Relaxed structures: MgPbO2

Biaxial strain was applied to MgPbO2 in the (010) plane. Positive strain is tensile. Indices refer to the conventional cell of the ordered crystal (Amm2). The atoms and the rest of the lattice relaxed, so that the only stress is the imposed one.

MgPbO2 (Amm2), unstable to distortion according to a learned potential, relaxed in PBEsol (VASP):
{"group": "Amm2", "cell": {"a": 3.074, "b": 3.063, "c": 12.016}, "sites": [["Mg", "2b", 0.5, 0, 0.2226], ["O", "2a", 0, 0, 0.7488], ["O", "2b", 0.5, 0, 0.0553], ["Pb", "2a", 0, 0, 0.4733]]}

MgPbO2 (Amm2), -0.5% biaxial strain in the (010) plane, relaxed in PBEsol (VASP):
{"group": "Amm2", "cell": {"a": 3.058, "b": 3.066, "c": 11.956}, "sites": [["Mg", "2b", 0.5, 0, 0.7771], ["O", "2a", 0, 0, 0.2506], ["O", "2b", 0.5, 0, 0.9448], ["Pb", "2a", 0, 0, 0.5275]]}

MgPbO2 (Amm2), -1% biaxial strain in the (010) plane, relaxed in PBEsol (VASP):
{"group": "Amm2", "cell": {"a": 3.043, "b": 3.07, "c": 11.896}, "sites": [["Mg", "2b", 0.5, 0, 0.7769], ["O", "2a", 0, 0, 0.2501], ["O", "2b", 0.5, 0, 0.9449], ["Pb", "2a", 0, 0, 0.5281]]}

MgPbO2 (Amm2), -1.5% biaxial strain in the (010) plane, relaxed in PBEsol (VASP):
{"group": "Amm2", "cell": {"a": 3.028, "b": 3.074, "c": 11.836}, "sites": [["Mg", "2b", 0.5, 0, 0.7766], ["O", "2a", 0, 0, 0.2497], ["O", "2b", 0.5, 0, 0.945], ["Pb", "2a", 0, 0, 0.5287]]}

MgPbO2 (Amm2), -1.5% biaxial strain in the (010) plane, other dimensions held, relaxed in PBEsol (VASP):
{"group": "Amm2", "cell": {"a": 3.028, "b": 3.063, "c": 11.836}, "sites": [["Mg", "2b", 0.5, 0, 0.7766], ["O", "2a", 0, 0, 0.2495], ["O", "2b", 0.5, 0, 0.9449], ["Pb", "2a", 0, 0, 0.5291]]}
